Crystal record: SP2O6F2 (P-3)

SP2O6F2 was derived from TeP2O6F2 (P-3) by replacing Te by S.

Structure relaxed by HSE06+D3 in the program VASP. Also run on that structure: the hybrid DD-r2SCANH (VASP). Relaxed separately: r2SCAN+D3(BJ) (our DFT code) and the machine-learned potential SevenNet-l3i5+D3(BJ).

Computing times, on virtual CPUs of a shared Intel Xeon server
Method | k-points | One run
HSE06+D3 (VASP) | 3×3×2 | not given
r2SCAN+D3(BJ) (our DFT code) | 5×5×4 | 40 s on 1 CPU
r2SCAN+D3(BJ) (GPAW) | 5×5×4 | not given
DD-r2SCANH (VASP) | 3×3×2 | not given
HSE06+BSE (VASP) | 7×7×4 | not given
SevenNet-l3i5+D3(BJ) | n/a | 1.2 s on 1 CPU
One run is the wall time to compute the 11-atom cell from scratch, at fixed geometry with those k-points, plus any analysis of its bands, orbitals and charges, which differs between methods. One run of DD-r2SCANH (VASP) leaves out the run for its permittivity. Semilocal runs correct the energies, forces and stresses of HSE06+D3 (VASP) for a coarse k-mesh, and a single run's time leaves them out. The time of a method with +BSE in its name includes its semilocal bands and screening, but not the run whose gap it borrows.

A machine-learned potential finds that this structure, once disturbed, distorts and gains at least 65 meV per atom. The formation energy's elemental references include orthorhombic P and the S8 molecule. HSE06+D3 (VASP): In tests on layered crystals, this functional mostly had a layer's own lattice within 1%, but put the layers 2 to 3% too far apart. DD-r2SCANH is a dielectric-dependent global hybrid on r2SCAN, whose share of exact exchange is 1/ε∞. By the cell's electronic permittivity in r2SCAN, 1/ε∞ is 31.0%. The HSE06+D3 k-mesh is coarse, which can put its gap about 0.1 eV off.

The crystal is trigonal, P-3 (No. 147), with a = 4.798 Å, c = 6.815 Å. Its sites are O 6g (0.0516, 0.3425, 0.165); F 2d (1/3, 2/3, 0.448); P 2d (1/3, 2/3, 0.222); S 1a (0, 0, 0). P has 1 F at 1.54 and 3 O at 1.52 Å; S has 6 O at 1.90 Å.

Property | Method and value
Band gap (eV) | HSE06+D3 gives 4.63, r2SCAN+D3(BJ) gives 3.60, DD-r2SCANH gives 6.05
Formation energy (eV/atom) | r2SCAN+D3(BJ) gives −1.757, SevenNet-l3i5+D3(BJ) gives −1.615
Volume per atom (Å³) | HSE06+D3 gives 12.35, r2SCAN+D3(BJ) gives 12.14, SevenNet-l3i5+D3(BJ) gives 12.75
Harmonic-mean hole mass (m_e) | r2SCAN+D3(BJ) gives 4.31
Highest TO phonon at Γ (cm⁻¹) | HSE06+D3 gives 1082, r2SCAN+D3(BJ) gives 1056, SevenNet-l3i5+D3(BJ) gives 1001

In HSE06+D3 the gap is indirect; the valence edge is mainly O p and S s. Excitons were added by the Bethe-Salpeter equation (HSE06+BSE, in VASP), on PBEsol bands moved rigidly to the gap of HSE06+D3. In tests, such excitons' binding energies lay up to 35% above those of published calculations. The ions are held still. In a polar crystal their screening weakens the real binding, at times severalfold if it is well under 1 eV. The equation's k-mesh and limited bands can put its refractive index 5% off, or 10% near the absorption edge. HSE06's gap is often 1 to 3 eV too narrow in a wide-gap crystal, and about 1 eV in a thin film, which puts the excitons too low by as much, and an index up to 15% too high. In HSE06+BSE, the lowest direct exciton's binding energy is 1.01 eV, the lowest bright exciton's energy is 3.81 eV and the mean refractive index at 589 nm is 2.02. The binding energy counts from the smallest direct gap, and that exciton is bright.

At 0 K, HSE06+D3 finds it unstable, with imaginary vibration at the zone centre (down to 309i cm⁻¹).